Relaxed structures: Hf3Rh2Al3

One point defect at a time was put into Hf3Rh2Al3: Hf-on-Rh antisite; Rh-on-Hf antisite; H interstitial. The perfect cell has 24 atoms. Its lattice was held, and the atoms relaxed.

Hf3Rh2Al3 (P-62m), relaxed in PBEsol:
{"group": "P-62m", "cell": {"a": 7.109, "c": 3.231}, "sites": [["Al", "3g", 0, 0.2298, 0.5], ["Hf", "3f", 0, 0.584, 0], ["Rh", "2d", "1/3", "2/3", 0.5]]}

A neutral Hf-on-Rh antisite in Hf3Rh2Al3 (P-62m), 24-atom cell, relaxed in r2SCAN:
{"group": "R3", "cell": {"a": 12.37, "c": 9.749}, "sites": [["Al", "9b", 0.151, 0.7401, 0.1621], ["Al", "9b", 0.1514, 0.7411, 0.4975], ["Al", "9b", 0.1547, 0.7421, 0.8398], ["Hf", "3a", 0, 0, 0.8356], ["Hf", "9b", 0.0565, 0.1949, 0.3328], ["Hf", "9b", 0.06, 0.2018, 0.6582], ["Hf", "9b", 0.0624, 0.2033, 0.0094], ["Rh", "3a", 0, 0, 0.1703], ["Rh", "3a", 0, 0, 0.4971], ["Rh", "9b", 0.0018, 0.3307, 0.8326]]}

A neutral Hf-on-Rh antisite in Hf3Rh2Al3 (P-62m), 24-atom cell, relaxed in PBEsol:
{"group": "R3", "cell": {"a": 12.314, "c": 9.694}, "sites": [["Al", "9b", 0.1513, 0.7414, 0.4977], ["Al", "9b", 0.1521, 0.7407, 0.1626], ["Al", "9b", 0.1555, 0.7427, 0.8392], ["Hf", "3a", 0, 0, 0.8351], ["Hf", "9b", 0.0575, 0.1953, 0.3328], ["Hf", "9b", 0.0607, 0.202, 0.6586], ["Hf", "9b", 0.0632, 0.2033, 0.0089], ["Rh", "3a", 0, 0, 0.1701], ["Rh", "3a", 0, 0, 0.4971], ["Rh", "9b", 0.0016, 0.3308, 0.8327]]}

A neutral Rh-on-Hf antisite in Hf3Rh2Al3 (P-62m), 24-atom cell, relaxed in r2SCAN:
24
Lattice="-7.1417 0 -3.2496 3.5708 6.1849 -3.2496 3.5708 -6.1849 -3.2496" pbc="T T T"
Hf 2.931 0 -6.562
Hf -1.31 -2.244 -6.471
Hf -1.31 2.244 -6.471
Al -2.662 -4.737 -5.159
Rh 0.038 -4.177 -5.227
Rh 0.038 4.177 -5.227
Al -2.662 4.737 -5.159
Al 5.465 0 -5.085
Rh -3.503 -2.173 -4.85
Rh -3.503 2.173 -4.85
Al 0.885 -1.385 -4.701
Al 0.885 1.385 -4.701
Rh 3.6 -2.022 -4.647
Rh 3.6 2.022 -4.647
Al -1.987 0 -4.343
Rh -4.737 0 -3.446
Hf -1.332 -2.819 -3.273
Hf -1.332 2.819 -3.273
Hf 1.93 -3.647 -3.243
Hf 1.93 3.647 -3.243
Hf 2.995 0 -3.105
Al -1.641 0 -1.589
Al 0.84 -1.491 -1.545
Al 0.84 1.491 -1.545

A neutral Rh-on-Hf antisite in Hf3Rh2Al3 (P-62m), 24-atom cell, relaxed in PBEsol:
24
Lattice="-7.1095 0 -3.2312 3.5547 6.157 -3.2312 3.5547 -6.157 -3.2312" pbc="T T T"
Hf 2.912 0 -6.531
Hf -1.294 -2.206 -6.427
Hf -1.294 2.206 -6.427
Rh 0.038 -4.161 -5.213
Rh 0.038 4.161 -5.213
Al -2.646 -4.708 -5.127
Al -2.646 4.708 -5.127
Al 5.424 0 -5.05
Rh -3.494 -2.164 -4.822
Rh -3.494 2.164 -4.822
Al 0.889 -1.383 -4.679
Al 0.889 1.383 -4.679
Rh 3.584 -2.017 -4.609
Rh 3.584 2.017 -4.609
Al -1.987 0 -4.318
Rh -4.704 0 -3.428
Hf -1.316 -2.808 -3.258
Hf -1.316 2.808 -3.258
Hf 1.912 -3.643 -3.225
Hf 1.912 3.643 -3.225
Hf 2.969 0 -3.083
Al -1.644 0 -1.583
Al 0.841 -1.497 -1.535
Al 0.841 1.497 -1.535

A neutral H interstitial in Hf3Rh2Al3 (P-62m), 24-atom cell, relaxed in r2SCAN:
25
Lattice="-7.1417 0 -3.2496 3.5708 6.1849 -3.2496 3.5708 -6.1849 -3.2496" pbc="T T T"
Al -1.635 -0.001 -8.242
Hf -1.454 -2.544 -6.582
Hf 2.95 0.006 -6.561
H 0.692 1.68 -6.564
Hf -1.375 2.512 -6.567
Al -2.76 -4.79 -5.198
Rh -0.026 -4.136 -4.952
Rh -3.562 -2.067 -4.984
Rh -3.54 2.066 -4.961
Al -2.728 4.744 -5.001
Rh 3.569 -2.05 -4.941
Al 0.81 -1.428 -4.886
Al -1.627 -0.018 -4.884
Rh 3.572 2.051 -4.909
Rh -0.001 4.131 -4.895
Al 0.807 1.389 -4.689
Hf 2.052 -3.617 -3.32
Hf -1.542 -2.656 -3.306
Hf -4.137 -0.023 -3.32
Hf 3.01 -0.006 -3.31
Hf -1.51 2.592 -3.305
Hf 2.095 3.618 -3.306
Al 0.825 -1.442 -1.68
Al -1.634 -0.011 -1.692
Al 0.828 1.42 -1.681

A neutral H interstitial in Hf3Rh2Al3 (P-62m), 24-atom cell, relaxed in PBEsol:
25
Lattice="-7.1095 0 -3.2312 3.5547 6.157 -3.2312 3.5547 -6.157 -3.2312" pbc="T T T"
Al -1.636 0 -8.188
Hf -1.442 -2.526 -6.547
Hf 2.923 0.015 -6.522
H 0.694 1.681 -6.527
Hf -1.358 2.495 -6.53
Al -2.744 -4.766 -5.178
Rh -3.546 -2.059 -4.96
Al -2.71 4.716 -4.966
Rh -0.026 -4.118 -4.927
Rh 3.551 -2.041 -4.915
Al 0.809 -1.428 -4.865
Al -1.626 -0.019 -4.864
Rh 3.558 2.044 -4.875
Rh -3.523 2.055 -4.936
Rh -0.001 4.115 -4.86
Al 0.808 1.389 -4.653
Hf 2.043 -3.609 -3.302
Hf -1.535 -2.643 -3.288
Hf -4.125 -0.028 -3.303
Hf 2.985 -0.008 -3.291
Hf -1.501 2.57 -3.285
Hf 2.092 3.613 -3.285
Al 0.824 -1.442 -1.671
Al -1.635 -0.012 -1.683
Al 0.828 1.42 -1.672
